Relaxed structures: ZnSnO3

In ZnSnO3, one Sn atom in 8 was replaced by Fe, Nb or Ta. All runs used one cell of 40 atoms, in which the atoms and the lattice relaxed.

ZnSnO3 (R-3), relaxed in r2SCAN (our DFT code):
{"group": "R-3", "cell": {"a": 5.299, "c": 14.06}, "sites": [["O", "18f", 0.0074, 0.306, 0.2519], ["Sn", "6c", 0, 0, 0.3503], ["Zn", "6c", 0, 0, 0.1352]]}

ZnSnO3 (R-3), relaxed in r2SCAN+rVV10 (our DFT code):
{"group": "R-3", "cell": {"a": 5.289, "c": 13.982}, "sites": [["O", "18f", 0.007, 0.3056, 0.2516], ["Sn", "6c", 0, 0, 0.3507], ["Zn", "6c", 0, 0, 0.1353]]}

ZnSnO3 (R-3), relaxed in PBEsol+U (SIESTA):
{"group": "R-3", "cell": {"a": 5.351, "c": 13.974}, "sites": [["O", "18f", 0.0045, 0.3001, 0.2498], ["Sn", "6c", 0, 0, 0.354], ["Zn", "6c", 0, 0, 0.1363]]}

Fe substituting for Sn in ZnSnO3 (R-3), 1 in 8, spin-polarized, relaxed in r2SCAN (our DFT code):
{"group": "R3", "cell": {"a": 10.529, "c": 14.029}, "sites": [["Fe", "3a", 0, 0, 0.3471], ["O", "9b", 0.0023, 0.1534, 0.7482], ["O", "9b", 0.0032, 0.6516, 0.7497], ["O", "9b", 0.016, 0.1882, 0.0827], ["O", "9b", 0.0164, 0.8354, 0.5854], ["O", "9b", 0.0167, 0.3356, 0.5846], ["O", "9b", 0.147, 0.1454, 0.2523], ["O", "9b", 0.161, 0.6778, 0.5863], ["O", "9b", 0.1663, 0.0136, 0.4104], ["Sn", "3a", 0, 0, 0.6495], ["Sn", "9b", 0.1667, 0.8323, 0.684], ["Sn", "9b", 0.1691, 0.3393, 0.9832], ["Zn", "3a", 0, 0, 0.1398], ["Zn", "3a", 0, 0, 0.8653], ["Zn", "9b", 0.0025, 0.5026, 0.8648], ["Zn", "9b", 0.0053, 0.5017, 0.1346]]}

Fe substituting for Sn in ZnSnO3 (R-3), 1 in 8, spin-polarized, relaxed in PBEsol (our DFT code):
{"group": "R3", "cell": {"a": 10.54, "c": 13.994}, "sites": [["Fe", "3a", 0, 0, 0.3477], ["O", "9b", 0.0017, 0.1528, 0.7489], ["O", "9b", 0.0023, 0.6507, 0.7504], ["O", "9b", 0.0165, 0.8349, 0.5846], ["O", "9b", 0.0167, 0.3346, 0.5839], ["O", "9b", 0.0168, 0.1886, 0.0832], ["O", "9b", 0.1459, 0.1444, 0.2518], ["O", "9b", 0.1614, 0.6784, 0.5857], ["O", "9b", 0.1646, 0.0129, 0.4101], ["Sn", "3a", 0, 0, 0.6489], ["Sn", "9b", 0.1666, 0.8321, 0.6847], ["Sn", "9b", 0.1692, 0.3396, 0.9826], ["Zn", "3a", 0, 0, 0.1397], ["Zn", "3a", 0, 0, 0.8654], ["Zn", "9b", 0.0035, 0.5036, 0.8654], ["Zn", "9b", 0.0059, 0.5017, 0.1348]]}

Fe substituting for Sn in ZnSnO3 (R-3), 1 in 8, spin-polarized, relaxed in r2SCAN+rVV10 (our DFT code):
{"group": "R3", "cell": {"a": 10.507, "c": 13.952}, "sites": [["Fe", "3a", 0, 0, 0.3475], ["O", "9b", 0.0021, 0.1532, 0.7485], ["O", "9b", 0.0031, 0.6515, 0.75], ["O", "9b", 0.0163, 0.1882, 0.0829], ["O", "9b", 0.0166, 0.8354, 0.5851], ["O", "9b", 0.0167, 0.3354, 0.5843], ["O", "9b", 0.1466, 0.1456, 0.2522], ["O", "9b", 0.1611, 0.678, 0.586], ["O", "9b", 0.1666, 0.0141, 0.411], ["Sn", "3a", 0, 0, 0.6491], ["Sn", "9b", 0.1668, 0.8323, 0.6844], ["Sn", "9b", 0.1693, 0.3393, 0.9827], ["Zn", "3a", 0, 0, 0.1396], ["Zn", "3a", 0, 0, 0.8651], ["Zn", "9b", 0.0021, 0.5023, 0.8645], ["Zn", "9b", 0.0053, 0.5016, 0.1347]]}

Fe substituting for Sn in ZnSnO3 (R-3), 1 in 8, spin-polarized, relaxed in PBEsol+U (SIESTA):
{"group": "R3", "cell": {"a": 10.629, "c": 13.918}, "sites": [["Fe", "3a", 0, 0, 0.35], ["O", "9b", 0.0007, 0.1504, 0.7502], ["O", "9b", 0.0024, 0.6495, 0.752], ["O", "9b", 0.0032, 0.8574, 0.252], ["O", "9b", 0.0181, 0.3347, 0.5825], ["O", "9b", 0.0185, 0.8344, 0.5835], ["O", "9b", 0.0188, 0.1888, 0.0845], ["O", "9b", 0.162, 0.6806, 0.5838], ["O", "9b", 0.1697, 0.0174, 0.4139], ["Sn", "3a", 0, 0, 0.6455], ["Sn", "9b", 0.1671, 0.8326, 0.6874], ["Sn", "9b", 0.1699, 0.8299, 0.9794], ["Zn", "3a", 0, 0, 0.1396], ["Zn", "3a", 0, 0, 0.8641], ["Zn", "9b", 0.0052, 0.5012, 0.1347], ["Zn", "9b", 0.1661, 0.8326, 0.1961]]}

Nb substituting for Sn in ZnSnO3 (R-3), 1 in 8, relaxed in r2SCAN (our DFT code):
{"group": "R3", "cell": {"a": 10.633, "c": 14.082}, "sites": [["Nb", "3a", 0, 0, 0.3536], ["O", "9b", 0.0023, 0.1522, 0.7482], ["O", "9b", 0.0029, 0.6499, 0.7483], ["O", "9b", 0.0153, 0.1868, 0.0821], ["O", "9b", 0.0154, 0.3339, 0.5852], ["O", "9b", 0.0157, 0.8347, 0.5849], ["O", "9b", 0.1511, 0.1434, 0.252], ["O", "9b", 0.165, 0.683, 0.5849], ["O", "9b", 0.1692, 0.0114, 0.4107], ["Sn", "3a", 0, 0, 0.6483], ["Sn", "9b", 0.0011, 0.5008, 0.3517], ["Sn", "9b", 0.0027, 0.5011, 0.6475], ["Zn", "3a", 0, 0, 0.1348], ["Zn", "3a", 0, 0, 0.8629], ["Zn", "9b", 0.0061, 0.5054, 0.8669], ["Zn", "9b", 0.1656, 0.8303, 0.4712]]}

Nb substituting for Sn in ZnSnO3 (R-3), 1 in 8, relaxed in PBEsol (our DFT code):
{"group": "R3", "cell": {"a": 10.642, "c": 14.057}, "sites": [["Nb", "3a", 0, 0, 0.3536], ["O", "9b", 0.0004, 0.3488, 0.2513], ["O", "9b", 0.0016, 0.1515, 0.7489], ["O", "9b", 0.0022, 0.6488, 0.7491], ["O", "9b", 0.0155, 0.8338, 0.5843], ["O", "9b", 0.0161, 0.1872, 0.0828], ["O", "9b", 0.1499, 0.1422, 0.2514], ["O", "9b", 0.1656, 0.6836, 0.5844], ["O", "9b", 0.1679, 0.0104, 0.4107], ["Sn", "3a", 0, 0, 0.6477], ["Sn", "9b", 0.0011, 0.5009, 0.3524], ["Sn", "9b", 0.0025, 0.5009, 0.6469], ["Zn", "3a", 0, 0, 0.1343], ["Zn", "3a", 0, 0, 0.8629], ["Zn", "9b", 0.0069, 0.5062, 0.8671], ["Zn", "9b", 0.1654, 0.8306, 0.4713]]}

Nb substituting for Sn in ZnSnO3 (R-3), 1 in 8, relaxed in r2SCAN+rVV10 (our DFT code):
{"group": "R3", "cell": {"a": 10.611, "c": 13.998}, "sites": [["Nb", "3a", 0, 0, 0.3539], ["O", "9b", 0.0021, 0.1519, 0.7485], ["O", "9b", 0.0026, 0.6496, 0.7486], ["O", "9b", 0.0155, 0.1868, 0.0824], ["O", "9b", 0.0155, 0.3336, 0.5849], ["O", "9b", 0.0158, 0.8345, 0.5846], ["O", "9b", 0.1508, 0.1434, 0.2518], ["O", "9b", 0.1653, 0.6833, 0.5847], ["O", "9b", 0.1699, 0.0119, 0.4112], ["Sn", "3a", 0, 0, 0.6479], ["Sn", "9b", 0.0011, 0.5009, 0.3522], ["Sn", "9b", 0.0027, 0.501, 0.647], ["Zn", "3a", 0, 0, 0.1348], ["Zn", "3a", 0, 0, 0.8629], ["Zn", "9b", 0.0057, 0.5053, 0.8665], ["Zn", "9b", 0.1658, 0.8307, 0.4711]]}

Nb substituting for Sn in ZnSnO3 (R-3), 1 in 8, relaxed in PBEsol+U (SIESTA):
{"group": "R3", "cell": {"a": 10.723, "c": 13.98}, "sites": [["Nb", "3a", 0, 0, 0.3553], ["O", "9b", 0.0001, 0.149, 0.7506], ["O", "9b", 0.0008, 0.646, 0.7507], ["O", "9b", 0.0023, 0.3518, 0.2499], ["O", "9b", 0.0166, 0.8324, 0.5832], ["O", "9b", 0.0186, 0.189, 0.0843], ["O", "9b", 0.1467, 0.1401, 0.2502], ["O", "9b", 0.167, 0.6861, 0.5834], ["O", "9b", 0.1681, 0.0119, 0.4121], ["Sn", "3a", 0, 0, 0.6445], ["Sn", "9b", 0.0014, 0.5014, 0.3559], ["Sn", "9b", 0.0024, 0.5006, 0.6434], ["Zn", "3a", 0, 0, 0.1338], ["Zn", "3a", 0, 0, 0.8619], ["Zn", "9b", 0.0068, 0.5065, 0.8655], ["Zn", "9b", 0.1654, 0.8317, 0.4723]]}

Ta substituting for Sn in ZnSnO3 (R-3), 1 in 8, relaxed in r2SCAN (our DFT code):
{"group": "R3", "cell": {"a": 10.634, "c": 14.096}, "sites": [["O", "9b", 0.002, 0.152, 0.7483], ["O", "9b", 0.0029, 0.6496, 0.7485], ["O", "9b", 0.0151, 0.1869, 0.0824], ["O", "9b", 0.0152, 0.3339, 0.5854], ["O", "9b", 0.0157, 0.8346, 0.5849], ["O", "9b", 0.1505, 0.143, 0.2524], ["O", "9b", 0.1649, 0.6828, 0.5852], ["O", "9b", 0.1683, 0.0114, 0.4106], ["Sn", "3a", 0, 0, 0.6484], ["Sn", "9b", 0.0014, 0.5011, 0.3517], ["Sn", "9b", 0.0029, 0.501, 0.6479], ["Ta", "3a", 0, 0, 0.3512], ["Zn", "3a", 0, 0, 0.1322], ["Zn", "3a", 0, 0, 0.8627], ["Zn", "9b", 0.0055, 0.505, 0.8666], ["Zn", "9b", 0.1655, 0.8308, 0.4712]]}

Ta substituting for Sn in ZnSnO3 (R-3), 1 in 8, relaxed in PBEsol (our DFT code):
{"group": "R3", "cell": {"a": 10.644, "c": 14.065}, "sites": [["O", "9b", 0.0002, 0.3486, 0.2515], ["O", "9b", 0.0013, 0.1514, 0.749], ["O", "9b", 0.0022, 0.6487, 0.7493], ["O", "9b", 0.0156, 0.8338, 0.5843], ["O", "9b", 0.0157, 0.1871, 0.0831], ["O", "9b", 0.1496, 0.1424, 0.2518], ["O", "9b", 0.1654, 0.6834, 0.5847], ["O", "9b", 0.1678, 0.0108, 0.4108], ["Sn", "3a", 0, 0, 0.6478], ["Sn", "9b", 0.0015, 0.5012, 0.3524], ["Sn", "9b", 0.0028, 0.5009, 0.6474], ["Ta", "3a", 0, 0, 0.3513], ["Zn", "3a", 0, 0, 0.1318], ["Zn", "3a", 0, 0, 0.8628], ["Zn", "9b", 0.006, 0.5055, 0.8668], ["Zn", "9b", 0.1655, 0.8313, 0.4711]]}

Ta substituting for Sn in ZnSnO3 (R-3), 1 in 8, relaxed in r2SCAN+rVV10 (our DFT code):
{"group": "R3", "cell": {"a": 10.612, "c": 14.013}, "sites": [["O", "9b", 0.0018, 0.1518, 0.7486], ["O", "9b", 0.0025, 0.6493, 0.7488], ["O", "9b", 0.0152, 0.3335, 0.5852], ["O", "9b", 0.0153, 0.1869, 0.0827], ["O", "9b", 0.0158, 0.8344, 0.5847], ["O", "9b", 0.1503, 0.143, 0.2521], ["O", "9b", 0.1652, 0.6831, 0.585], ["O", "9b", 0.1688, 0.0117, 0.411], ["Sn", "3a", 0, 0, 0.6479], ["Sn", "9b", 0.0014, 0.5012, 0.3523], ["Sn", "9b", 0.003, 0.501, 0.6474], ["Ta", "3a", 0, 0, 0.3516], ["Zn", "3a", 0, 0, 0.1322], ["Zn", "3a", 0, 0, 0.8627], ["Zn", "9b", 0.0053, 0.5049, 0.8663], ["Zn", "9b", 0.1657, 0.8312, 0.4711]]}

Ta substituting for Sn in ZnSnO3 (R-3), 1 in 8, relaxed in PBEsol+U (SIESTA):
{"group": "R3", "cell": {"a": 10.721, "c": 13.986}, "sites": [["O", "9b", 0.0006, 0.6459, 0.7508], ["O", "9b", 0.0023, 0.3516, 0.2501], ["O", "9b", 0.0167, 0.8324, 0.5833], ["O", "9b", 0.0184, 0.189, 0.0846], ["O", "9b", 0.1464, 0.1402, 0.2504], ["O", "9b", 0.1491, 0.0002, 0.7507], ["O", "9b", 0.1669, 0.6859, 0.5836], ["O", "9b", 0.1674, 0.0123, 0.4121], ["Sn", "3a", 0, 0, 0.6446], ["Sn", "9b", 0.0017, 0.5017, 0.3559], ["Sn", "9b", 0.0026, 0.5006, 0.6438], ["Ta", "3a", 0, 0, 0.353], ["Zn", "3a", 0, 0, 0.1323], ["Zn", "3a", 0, 0, 0.8617], ["Zn", "9b", 0.0007, 0.5013, 0.1389], ["Zn", "9b", 0.0061, 0.5059, 0.8653]]}
